Cr9Ga2Bi (Pmmm)

The starting structure is that of V9Ga2Sn (Pmmm), with V replaced by Cr, and Sn replaced by Bi.

Method
VASP relaxed the atoms and the lattice in PBE, with PBE PAW potentials (Cr_pv, Ga_d, Bi), a 520 eV cutoff, Gaussian smearing of 0.1 eV and 6×6×2 k-points along the computed cell's own vectors. The spins are collinear and spin–orbit coupling is left out, so no moment has an orbital part. An atom's moment is the part within a sphere round it, so the atoms' moments needn't add up to the cell's.

Computing times, on virtual CPUs of a shared Intel Xeon server
Method | k-points | Work | Runs | Total CPU time
PBE (VASP) | 6×6×2 | 1 cell of 24 atoms, relaxed | 3 | 5.9 h
A total includes any relaxation, mostly from another method's geometry, and further runs for band edges, spin states, other properties or references, whose cells and meshes can differ.

The PBE formation energy is against the pure elements, each relaxed by the same method, and has no fitted corrections. In a test on known compounds, such values lay typically 0.05 eV per atom from measured enthalpies, and over 0.18 in one case of ten.

Results
Net spin moment of the 24-atom cell: PBE gives 0.00 μB
Formation energy: PBE gives 0.211 eV/atom
Volume: PBE gives 13.03 Å³ per atom

In PBE the state given has no atom with a moment of 0.1 μB or more, and no gap or one of under 0.1 eV. Its spins started with sizes of 3 μB on Cr. The crystal was relaxed from a start with parallel spins. No antiparallel start was tried, and one might keep its moments. The relaxation kept the symmetry of the atoms and their starting spins. Any distortions of under 0.02 Å were then averaged out.

As the formation energy is positive, the crystal is unstable against its elements in this method.

Structure
The crystal is orthorhombic (Pmmm). Its 24-atom cell in JSON:
{"lattice_angstrom": [[4.7018, 0.0, 0.0], [0.0, 4.7019, 0.0], [0.0, 0.0, 14.1499]], "species": ["Cr", "Cr", "Cr", "Cr", "Cr", "Cr", "Cr", "Cr", "Cr", "Cr", "Cr", "Cr", "Cr", "Cr", "Cr", "Cr", "Cr", "Cr", "Ga", "Ga", "Ga", "Ga", "Bi", "Bi"], "fractional": [[0.5, 0.0, 0.2365], [0.5, 0.0, 0.5756], [0.5, 0.0, 0.9162], [0.7463, 0.5, 0.0], [0.723, 0.5, 0.3312], [0.723, 0.5, 0.6688], [0.0, 0.7355, 0.1573], [0.0, 0.7267, 0.5], [0.0, 0.7355, 0.8427], [0.5, 0.0, 0.0838], [0.5, 0.0, 0.4244], [0.5, 0.0, 0.7635], [0.2537, 0.5, 0.0], [0.277, 0.5, 0.3312], [0.277, 0.5, 0.6688], [0.0, 0.2645, 0.1573], [0.0, 0.2733, 0.5], [0.0, 0.2645, 0.8427], [0.5, 0.5, 0.1631], [0.5, 0.5, 0.5], [0.5, 0.5, 0.8369], [0.0, 0.0, 0.0], [0.0, 0.0, 0.3293], [0.0, 0.0, 0.6707]]}

Spin moments in μB, in the same order of atoms:
PBE: 0.00 0.00 0.00 0.00 0.00 0.00 0.00 0.00 0.00 0.00 0.00 0.00 0.00 0.00 0.00 0.00 0.00 0.00 0.00 0.00 0.00 0.00 0.00 0.00